Relaxed structures: MgCd3SeTe3

A uniaxial stress strained MgCd3SeTe3 along [11-20]. Positive strain is tensile. Indices refer to the conventional cell of the ordered crystal (P3m1). The atoms and the rest of the lattice relaxed, so that the only stress is the imposed one.

MgCd3SeTe3 (P3m1), relaxed in PBEsol+D3(BJ) (GPAW):
{"group": "P3m1", "cell": {"a": 4.441, "c": 14.548}, "sites": [["Cd", "1a", 0, 0, 0.2613], ["Cd", "1c", "2/3", "1/3", 0.0036], ["Cd", "1c", "2/3", "1/3", 0.4901], ["Mg", "1a", 0, 0, 0.7454], ["Se", "1a", 0, 0, 0.4405], ["Te", "1a", 0, 0, 0.9346], ["Te", "1c", "2/3", "1/3", 0.1933], ["Te", "1c", "2/3", "1/3", 0.6811]]}

MgCd3SeTe3 (P3m1), relaxed in rMS-RPBEl (VASP):
{"group": "P3m1", "cell": {"a": 4.587, "c": 14.952}, "sites": [["Cd", "1a", 0, 0, 0.2601], ["Cd", "1c", "2/3", "1/3", 0.0025], ["Cd", "1c", "2/3", "1/3", 0.4913], ["Mg", "1a", 0, 0, 0.7454], ["Se", "1a", 0, 0, 0.4399], ["Te", "1a", 0, 0, 0.9351], ["Te", "1c", "2/3", "1/3", 0.1932], ["Te", "1c", "2/3", "1/3", 0.6826]]}

MgCd3SeTe3 (P3m1), relaxed in LAK (VASP):
{"group": "P3m1", "cell": {"a": 4.624, "c": 15.136}, "sites": [["Cd", "1a", 0, 0, 0.2611], ["Cd", "1c", "2/3", "1/3", 0.0023], ["Cd", "1c", "2/3", "1/3", 0.4923], ["Mg", "1a", 0, 0, 0.7446], ["Se", "1a", 0, 0, 0.4405], ["Te", "1a", 0, 0, 0.9319], ["Te", "1c", "2/3", "1/3", 0.193], ["Te", "1c", "2/3", "1/3", 0.6843]]}

MgCd3SeTe3 (P3m1), relaxed in HSEsol (our DFT code):
{"group": "P3m1", "cell": {"a": 4.497, "c": 14.698}, "sites": [["Cd", "1a", 0, 0, 0.2613], ["Cd", "1c", "2/3", "1/3", 0.0031], ["Cd", "1c", "2/3", "1/3", 0.4904], ["Mg", "1a", 0, 0, 0.7451], ["Se", "1a", 0, 0, 0.4404], ["Te", "1a", 0, 0, 0.9346], ["Te", "1c", "2/3", "1/3", 0.1935], ["Te", "1c", "2/3", "1/3", 0.6817]]}

MgCd3SeTe3 (P3m1), -1.5% uniaxial strain along [11-20], relaxed in HSE06 (our DFT code):
{"group": "Cm", "cell": {"a": 7.933, "b": 4.482, "c": 14.914, "beta": 90.03}, "sites": [["Cd", "2a", 0.0001, 0, 0.2616], ["Cd", "2a", 0.3335, 0, 0.0027], ["Cd", "2a", 0.3345, 0, 0.4916], ["Mg", "2a", 0.4992, 0.5, 0.7453], ["Se", "2a", 0.0033, 0, 0.4402], ["Te", "2a", 0.0032, 0, 0.9333], ["Te", "2a", 0.3295, 0, 0.6825], ["Te", "2a", 0.3302, 0, 0.1928]]}

MgCd3SeTe3 (P3m1), -1.5% uniaxial strain along [11-20], relaxed in PBEsol (our DFT code):
{"group": "Cm", "cell": {"a": 7.862, "b": 4.44, "c": 14.782, "beta": 90.03}, "sites": [["Cd", "2a", 0.3338, 0, 0.0037], ["Cd", "2a", 0.3349, 0, 0.4906], ["Cd", "2a", 0.4999, 0.5, 0.2616], ["Mg", "2a", 0.4986, 0.5, 0.7455], ["Se", "2a", 0.0038, 0, 0.44], ["Te", "2a", 0.0036, 0, 0.9344], ["Te", "2a", 0.3288, 0, 0.681], ["Te", "2a", 0.3299, 0, 0.1932]]}

MgCd3SeTe3 (P3m1), -1.5% uniaxial strain along [11-20], relaxed in r2SCAN (our DFT code):
{"group": "Cm", "cell": {"a": 7.93, "b": 4.479, "c": 14.902, "beta": 90.03}, "sites": [["Cd", "2a", 0.3336, 0, 0.003], ["Cd", "2a", 0.3346, 0, 0.4913], ["Cd", "2a", 0.4999, 0.5, 0.2619], ["Mg", "2a", 0.499, 0.5, 0.7451], ["Se", "2a", 0.0035, 0, 0.4403], ["Te", "2a", 0.0033, 0, 0.9332], ["Te", "2a", 0.3293, 0, 0.6822], ["Te", "2a", 0.33, 0, 0.193]]}

MgCd3SeTe3 (P3m1), -1.5% uniaxial strain along [11-20], relaxed in rMS-RPBEl (VASP):
{"group": "Cm", "cell": {"a": 7.995, "b": 4.518, "c": 15.0, "beta": 90.04}, "sites": [["Cd", "2a", 0.3351, 0, 0.0028], ["Cd", "2a", 0.3361, 0, 0.4918], ["Cd", "2a", 0.4973, 0.5, 0.2605], ["Mg", "2a", 0.499, 0.5, 0.7457], ["Se", "2a", 0.0042, 0, 0.4396], ["Te", "2a", 0.0044, 0, 0.9346], ["Te", "2a", 0.3279, 0, 0.1927], ["Te", "2a", 0.3294, 0, 0.6822]]}

MgCd3SeTe3 (P3m1), -1.5% uniaxial strain along [11-20], relaxed in HSEsol (our DFT code):
{"group": "Cm", "cell": {"a": 7.841, "b": 4.43, "c": 14.748, "beta": 90.03}, "sites": [["Cd", "2a", 0.0001, 0, 0.2617], ["Cd", "2a", 0.3335, 0, 0.0035], ["Cd", "2a", 0.3345, 0, 0.4908], ["Mg", "2a", 0.499, 0.5, 0.7455], ["Se", "2a", 0.0035, 0, 0.44], ["Te", "2a", 0.0033, 0, 0.9342], ["Te", "2a", 0.3292, 0, 0.6813], ["Te", "2a", 0.3302, 0, 0.1931]]}

MgCd3SeTe3 (P3m1), -0.75% uniaxial strain along [11-20], relaxed in HSE06 (our DFT code):
{"group": "Cm", "cell": {"a": 7.908, "b": 4.516, "c": 14.89, "beta": 90.01}, "sites": [["Cd", "2a", 0, 0, 0.2614], ["Cd", "2a", 0.3334, 0, 0.0025], ["Cd", "2a", 0.3339, 0, 0.4915], ["Mg", "2a", 0.4996, 0.5, 0.7451], ["Se", "2a", 0.0017, 0, 0.4403], ["Te", "2a", 0.0016, 0, 0.9335], ["Te", "2a", 0.3314, 0, 0.6827], ["Te", "2a", 0.3318, 0, 0.193]]}

MgCd3SeTe3 (P3m1), -0.75% uniaxial strain along [11-20], relaxed in PBEsol (our DFT code):
{"group": "Cm", "cell": {"a": 7.835, "b": 4.474, "c": 14.758, "beta": 90.02}, "sites": [["Cd", "2a", 0.3335, 0, 0.0035], ["Cd", "2a", 0.3341, 0, 0.4904], ["Cd", "2a", 0.4998, 0.5, 0.2615], ["Mg", "2a", 0.4994, 0.5, 0.7453], ["Se", "2a", 0.0019, 0, 0.4402], ["Te", "2a", 0.0018, 0, 0.9346], ["Te", "2a", 0.3311, 0, 0.6812], ["Te", "2a", 0.3315, 0, 0.1934]]}

MgCd3SeTe3 (P3m1), -0.75% uniaxial strain along [11-20], relaxed in r2SCAN (our DFT code):
{"group": "Cm", "cell": {"a": 7.903, "b": 4.514, "c": 14.878, "beta": 90.02}, "sites": [["Cd", "2a", 0.3335, 0, 0.0028], ["Cd", "2a", 0.334, 0, 0.4911], ["Cd", "2a", 0.4999, 0.5, 0.2617], ["Mg", "2a", 0.4995, 0.5, 0.7449], ["Se", "2a", 0.0018, 0, 0.4405], ["Te", "2a", 0.0017, 0, 0.9334], ["Te", "2a", 0.3313, 0, 0.6824], ["Te", "2a", 0.3316, 0, 0.1932]]}

MgCd3SeTe3 (P3m1), -0.75% uniaxial strain along [11-20], relaxed in rMS-RPBEl (VASP):
{"group": "Cm", "cell": {"a": 7.971, "b": 4.553, "c": 14.975, "beta": 90.02}, "sites": [["Cd", "2a", 0.3345, 0, 0.0026], ["Cd", "2a", 0.3359, 0, 0.4916], ["Cd", "2a", 0.4973, 0.5, 0.2603], ["Mg", "2a", 0.4995, 0.5, 0.7455], ["Se", "2a", 0.003, 0, 0.4397], ["Te", "2a", 0.0024, 0, 0.9349], ["Te", "2a", 0.3294, 0, 0.193], ["Te", "2a", 0.3314, 0, 0.6824]]}

MgCd3SeTe3 (P3m1), -0.75% uniaxial strain along [11-20], relaxed in HSEsol (our DFT code):
{"group": "Cm", "cell": {"a": 7.815, "b": 4.463, "c": 14.723, "beta": 90.01}, "sites": [["Cd", "2a", 0, 0, 0.2615], ["Cd", "2a", 0.3335, 0, 0.0033], ["Cd", "2a", 0.334, 0, 0.4906], ["Mg", "2a", 0.4995, 0.5, 0.7453], ["Se", "2a", 0.0017, 0, 0.4402], ["Te", "2a", 0.0017, 0, 0.9344], ["Te", "2a", 0.3312, 0, 0.6815], ["Te", "2a", 0.3317, 0, 0.1933]]}

MgCd3SeTe3 (P3m1), +0.75% uniaxial strain along [11-20], relaxed in HSE06 (our DFT code):
{"group": "Cm", "cell": {"a": 7.855, "b": 4.585, "c": 14.841, "beta": 90.01}, "sites": [["Cd", "2a", 0.1668, 0.5, 0.0021], ["Cd", "2a", 0.1673, 0.5, 0.4911], ["Cd", "2a", 0.5, 0.5, 0.2611], ["Mg", "2a", 0.4995, 0.5, 0.7447], ["Se", "2a", 0.0017, 0, 0.4407], ["Te", "2a", 0.0017, 0, 0.9338], ["Te", "2a", 0.1647, 0.5, 0.6831], ["Te", "2a", 0.165, 0.5, 0.1934]]}

MgCd3SeTe3 (P3m1), +0.75% uniaxial strain along [11-20], relaxed in PBEsol (our DFT code):
{"group": "Cm", "cell": {"a": 7.781, "b": 4.542, "c": 14.707, "beta": 90.02}, "sites": [["Cd", "2a", 0.1669, 0.5, 0.0031], ["Cd", "2a", 0.1675, 0.5, 0.4901], ["Cd", "2a", 0.4998, 0.5, 0.2611], ["Mg", "2a", 0.4994, 0.5, 0.7449], ["Se", "2a", 0.002, 0, 0.4405], ["Te", "2a", 0.0018, 0, 0.9349], ["Te", "2a", 0.1644, 0.5, 0.6817], ["Te", "2a", 0.1648, 0.5, 0.1938]]}

MgCd3SeTe3 (P3m1), +0.75% uniaxial strain along [11-20], relaxed in r2SCAN (our DFT code):
{"group": "Cm", "cell": {"a": 7.849, "b": 4.582, "c": 14.829, "beta": 90.02}, "sites": [["Cd", "2a", 0.1669, 0.5, 0.0024], ["Cd", "2a", 0.1674, 0.5, 0.4908], ["Cd", "2a", 0.4999, 0.5, 0.2614], ["Mg", "2a", 0.4995, 0.5, 0.7445], ["Se", "2a", 0.0019, 0, 0.4408], ["Te", "2a", 0.0018, 0, 0.9337], ["Te", "2a", 0.1645, 0.5, 0.6828], ["Te", "2a", 0.1649, 0.5, 0.1936]]}

MgCd3SeTe3 (P3m1), +0.75% uniaxial strain along [11-20], relaxed in rMS-RPBEl (VASP):
{"group": "Cm", "cell": {"a": 7.915, "b": 4.621, "c": 14.932, "beta": 90.05}, "sites": [["Cd", "2a", 0.1672, 0.5, 0.0023], ["Cd", "2a", 0.1716, 0.5, 0.4914], ["Cd", "2a", 0.4956, 0.5, 0.2599], ["Mg", "2a", 0.4997, 0.5, 0.7452], ["Se", "2a", 0.0048, 0, 0.44], ["Te", "2a", 0.0018, 0, 0.9352], ["Te", "2a", 0.1612, 0.5, 0.1933], ["Te", "2a", 0.1649, 0.5, 0.6828]]}

MgCd3SeTe3 (P3m1), +0.75% uniaxial strain along [11-20], relaxed in HSEsol (our DFT code):
{"group": "Cm", "cell": {"a": 7.762, "b": 4.531, "c": 14.673, "beta": 90.02}, "sites": [["Cd", "2a", 0.1669, 0.5, 0.0028], ["Cd", "2a", 0.1674, 0.5, 0.4902], ["Cd", "2a", 0.5, 0.5, 0.2611], ["Mg", "2a", 0.4994, 0.5, 0.7449], ["Se", "2a", 0.0018, 0, 0.4405], ["Te", "2a", 0.0018, 0, 0.9347], ["Te", "2a", 0.1645, 0.5, 0.6819], ["Te", "2a", 0.165, 0.5, 0.1937]]}

MgCd3SeTe3 (P3m1), +1.5% uniaxial strain along [11-20], relaxed in HSE06 (our DFT code):
{"group": "Cm", "cell": {"a": 7.829, "b": 4.619, "c": 14.815, "beta": 90.03}, "sites": [["Cd", "2a", 0.167, 0.5, 0.0019], ["Cd", "2a", 0.1681, 0.5, 0.491], ["Cd", "2a", 0.4999, 0.5, 0.2609], ["Mg", "2a", 0.499, 0.5, 0.7445], ["Se", "2a", 0.0034, 0, 0.4409], ["Te", "2a", 0.0034, 0, 0.934], ["Te", "2a", 0.1626, 0.5, 0.6833], ["Te", "2a", 0.1633, 0.5, 0.1936]]}

MgCd3SeTe3 (P3m1), +1.5% uniaxial strain along [11-20], relaxed in PBEsol (our DFT code):
{"group": "Cm", "cell": {"a": 7.753, "b": 4.576, "c": 14.681, "beta": 90.04}, "sites": [["Cd", "2a", 0.1672, 0.5, 0.0028], ["Cd", "2a", 0.1685, 0.5, 0.4899], ["Cd", "2a", 0.4996, 0.5, 0.2609], ["Mg", "2a", 0.4987, 0.5, 0.7447], ["Se", "2a", 0.004, 0, 0.4407], ["Te", "2a", 0.0037, 0, 0.9351], ["Te", "2a", 0.1621, 0.5, 0.6819], ["Te", "2a", 0.1629, 0.5, 0.194]]}

MgCd3SeTe3 (P3m1), +1.5% uniaxial strain along [11-20], relaxed in r2SCAN (our DFT code):
{"group": "Cm", "cell": {"a": 7.821, "b": 4.616, "c": 14.803, "beta": 90.04}, "sites": [["Cd", "2a", 0.1672, 0.5, 0.0022], ["Cd", "2a", 0.1682, 0.5, 0.4906], ["Cd", "2a", 0.4997, 0.5, 0.2612], ["Mg", "2a", 0.4989, 0.5, 0.7443], ["Se", "2a", 0.0038, 0, 0.441], ["Te", "2a", 0.0036, 0, 0.9339], ["Te", "2a", 0.1624, 0.5, 0.683], ["Te", "2a", 0.163, 0.5, 0.1938]]}

MgCd3SeTe3 (P3m1), +1.5% uniaxial strain along [11-20], relaxed in PBEsol+D3(BJ) (GPAW):
{"group": "Cm", "cell": {"a": 7.633, "b": 4.508, "c": 14.496, "beta": 90.05}, "sites": [["Cd", "2a", 0.168, 0.5, 0.0032], ["Cd", "2a", 0.169, 0.5, 0.4898], ["Cd", "2a", 0.4993, 0.5, 0.2609], ["Mg", "2a", 0.4976, 0.5, 0.745], ["Se", "2a", 0.005, 0, 0.4409], ["Te", "2a", 0.0047, 0, 0.935], ["Te", "2a", 0.1607, 0.5, 0.6815], ["Te", "2a", 0.1623, 0.5, 0.1938]]}

MgCd3SeTe3 (P3m1), +1.5% uniaxial strain along [11-20], relaxed in rMS-RPBEl (VASP):
{"group": "Cm", "cell": {"a": 7.889, "b": 4.656, "c": 14.909, "beta": 90.06}, "sites": [["Cd", "2a", 0.1688, 0.5, 0.0021], ["Cd", "2a", 0.1714, 0.5, 0.4913], ["Cd", "2a", 0.495, 0.5, 0.2598], ["Mg", "2a", 0.4991, 0.5, 0.745], ["Se", "2a", 0.0057, 0, 0.4401], ["Te", "2a", 0.0047, 0, 0.9353], ["Te", "2a", 0.1592, 0.5, 0.1934], ["Te", "2a", 0.1627, 0.5, 0.6829]]}

MgCd3SeTe3 (P3m1), +1.5% uniaxial strain along [11-20], relaxed in LAK (VASP):
{"group": "Cm", "cell": {"a": 7.954, "b": 4.693, "c": 15.09, "beta": 90.02}, "sites": [["Cd", "2a", 0.0016, 0, 0.2609], ["Cd", "2a", 0.1666, 0.5, 0.0019], ["Cd", "2a", 0.1671, 0.5, 0.4921], ["Mg", "2a", 0.4986, 0.5, 0.7442], ["Se", "2a", 0.0027, 0, 0.4408], ["Te", "2a", 0.003, 0, 0.9321], ["Te", "2a", 0.1624, 0.5, 0.6846], ["Te", "2a", 0.1648, 0.5, 0.1933]]}

MgCd3SeTe3 (P3m1), +1.5% uniaxial strain along [11-20], relaxed in HSEsol (our DFT code):
{"group": "Cm", "cell": {"a": 7.735, "b": 4.565, "c": 14.647, "beta": 90.03}, "sites": [["Cd", "2a", 0.1671, 0.5, 0.0026], ["Cd", "2a", 0.1681, 0.5, 0.4901], ["Cd", "2a", 0.4999, 0.5, 0.261], ["Mg", "2a", 0.4988, 0.5, 0.7447], ["Se", "2a", 0.0037, 0, 0.4407], ["Te", "2a", 0.0036, 0, 0.9349], ["Te", "2a", 0.1622, 0.5, 0.6821], ["Te", "2a", 0.1632, 0.5, 0.1939]]}

MgCd3SeTe3 (P3m1), +1.5% uniaxial strain along [11-20], relaxed in LDA (SIESTA):
{"group": "Cm", "cell": {"a": 7.644, "b": 4.515, "c": 14.45, "beta": 90.04}, "sites": [["Cd", "2a", 0.1685, 0.5, 0.0026], ["Cd", "2a", 0.1695, 0.5, 0.4889], ["Cd", "2a", 0.4985, 0.5, 0.2607], ["Mg", "2a", 0.4973, 0.5, 0.7453], ["Se", "2a", 0.0054, 0, 0.4409], ["Te", "2a", 0.0052, 0, 0.9363], ["Te", "2a", 0.1605, 0.5, 0.6813], ["Te", "2a", 0.1617, 0.5, 0.194]]}

MgCd3SeTe3 (P3m1), +1.5% uniaxial strain along [11-20], other dimensions held, relaxed in HSE06 (our DFT code):
{"group": "Cm", "cell": {"a": 7.882, "b": 4.619, "c": 14.866, "beta": 90.0}, "sites": [["Cd", "2a", 0.1668, 0.5, 0.0019], ["Cd", "2a", 0.1676, 0.5, 0.491], ["Cd", "2a", 0.4999, 0.5, 0.2608], ["Mg", "2a", 0.4994, 0.5, 0.7446], ["Se", "2a", 0.0023, 0, 0.4407], ["Te", "2a", 0.0022, 0, 0.9341], ["Te", "2a", 0.164, 0.5, 0.6832], ["Te", "2a", 0.1645, 0.5, 0.1936]]}

MgCd3SeTe3 (P3m1), +1.5% uniaxial strain along [11-20], other dimensions held, relaxed in PBEsol (our DFT code):
{"group": "Cm", "cell": {"a": 7.808, "b": 4.576, "c": 14.733, "beta": 90.0}, "sites": [["Cd", "2a", 0.167, 0.5, 0.0029], ["Cd", "2a", 0.1678, 0.5, 0.4899], ["Cd", "2a", 0.4997, 0.5, 0.2608], ["Mg", "2a", 0.4991, 0.5, 0.7447], ["Se", "2a", 0.0026, 0, 0.4405], ["Te", "2a", 0.0025, 0, 0.9353], ["Te", "2a", 0.1637, 0.5, 0.6818], ["Te", "2a", 0.1642, 0.5, 0.194]]}

MgCd3SeTe3 (P3m1), +1.5% uniaxial strain along [11-20], other dimensions held, relaxed in r2SCAN (our DFT code):
{"group": "Cm", "cell": {"a": 7.877, "b": 4.616, "c": 14.855, "beta": 90.0}, "sites": [["Cd", "2a", 0.1669, 0.5, 0.0022], ["Cd", "2a", 0.1676, 0.5, 0.4907], ["Cd", "2a", 0.4998, 0.5, 0.2611], ["Mg", "2a", 0.4993, 0.5, 0.7444], ["Se", "2a", 0.0024, 0, 0.4408], ["Te", "2a", 0.0024, 0, 0.934], ["Te", "2a", 0.1639, 0.5, 0.683], ["Te", "2a", 0.1643, 0.5, 0.1938]]}

MgCd3SeTe3 (P3m1), +1.5% uniaxial strain along [11-20], other dimensions held, relaxed in rMS-RPBEl (VASP):
{"group": "Cm", "cell": {"a": 7.945, "b": 4.656, "c": 14.95, "beta": 90.0}, "sites": [["Cd", "2a", 0.1657, 0.5, 0.002], ["Cd", "2a", 0.1721, 0.5, 0.4913], ["Cd", "2a", 0.4957, 0.5, 0.2596], ["Mg", "2a", 0.0004, 0, 0.7451], ["Se", "2a", 0.0055, 0, 0.44], ["Te", "2a", 0.0011, 0, 0.9355], ["Te", "2a", 0.1609, 0.5, 0.1935], ["Te", "2a", 0.1652, 0.5, 0.6831]]}

MgCd3SeTe3 (P3m1), +1.5% uniaxial strain along [11-20], other dimensions held, relaxed in HSEsol (our DFT code):
{"group": "Cm", "cell": {"a": 7.789, "b": 4.565, "c": 14.699, "beta": 90.0}, "sites": [["Cd", "2a", 0.1669, 0.5, 0.0027], ["Cd", "2a", 0.1676, 0.5, 0.4901], ["Cd", "2a", 0.5, 0.5, 0.2609], ["Mg", "2a", 0.4993, 0.5, 0.7447], ["Se", "2a", 0.0024, 0, 0.4405], ["Te", "2a", 0.0023, 0, 0.9351], ["Te", "2a", 0.1638, 0.5, 0.6821], ["Te", "2a", 0.1644, 0.5, 0.194]]}
